Relaxed structures: GeSi3C6

In GeSi3C6, every Si atom was replaced by Sn or Pb. Each began in the structure of GeSi3C6, and the atoms and the lattice relaxed within its symmetry.

GeSi3C6 (R3m), unstable to distortion according to a learned potential, relaxed in LDA (CP2K):
{"group": "R3m", "cell": {"a": 2.773, "c": 43.453}, "sites": [["C", "3a", 0, 0, 0.1617], ["C", "3a", 0, 0, 0.1958], ["C", "3a", 0, 0, 0.4193], ["C", "3a", 0, 0, 0.5416], ["C", "3a", 0, 0, 0.5759], ["C", "3a", 0, 0, 0.7633], ["Ge", "3a", 0, 0, 0.8085], ["Si", "3a", 0, 0, 0.3738], ["Si", "3a", 0, 0, 0.9279], ["Si", "3a", 0, 0, 0.9821]]}

GeSn3C6 (R3m), unstable to distortion according to a learned potential, relaxed in LDA (CP2K):
{"group": "R3m", "cell": {"a": 2.979, "c": 48.527}, "sites": [["C", "3a", 0, 0, 0.2289], ["C", "3a", 0, 0, 0.4344], ["C", "3a", 0, 0, 0.464], ["C", "3a", 0, 0, 0.5714], ["C", "3a", 0, 0, 0.8091], ["C", "3a", 0, 0, 0.8397], ["Ge", "3a", 0, 0, 0.1887], ["Sn", "3a", 0, 0, 0.0179], ["Sn", "3a", 0, 0, 0.0772], ["Sn", "3a", 0, 0, 0.6187]]}

GePb3C6 (R3m), unstable to distortion according to a learned potential, relaxed in LDA (CP2K):
{"group": "R3m", "cell": {"a": 2.973, "c": 53.417}, "sites": [["C", "3a", 0, 0, 0.1594], ["C", "3a", 0, 0, 0.1869], ["C", "3a", 0, 0, 0.4333], ["C", "3a", 0, 0, 0.5313], ["C", "3a", 0, 0, 0.5575], ["C", "3a", 0, 0, 0.775], ["Ge", "3a", 0, 0, 0.8113], ["Pb", "3a", 0, 0, 0.389], ["Pb", "3a", 0, 0, 0.9186], ["Pb", "3a", 0, 0, 0.9877]]}
